Relaxed structures: AgCu2

Superlattices of AgCu2 and CoCu2 were built with (001) interfaces. Each has n planes of Ag and then n of Co, and n was varied. Indices refer to the conventional cell of the ordered crystal (Cmcm). On the hexagonal axes of the simpler crystal in which Ag and Cu aren't told apart, (001) is of the type {0001}. Each stands free: its atoms and lattice relaxed, so the two kinds of layer share one in-plane lattice. The two pure crystals are given unstrained, in the same structure.

AgCu2 (Cmcm), relaxed in PBEsol:
{"group": "Cmcm", "cell": {"a": 8.352, "b": 4.429, "c": 4.279}, "sites": [["Ag", "4c", 0, 0.1989, 0.75], ["Cu", "8g", 0.1792, 0.3193, 0.25]]}
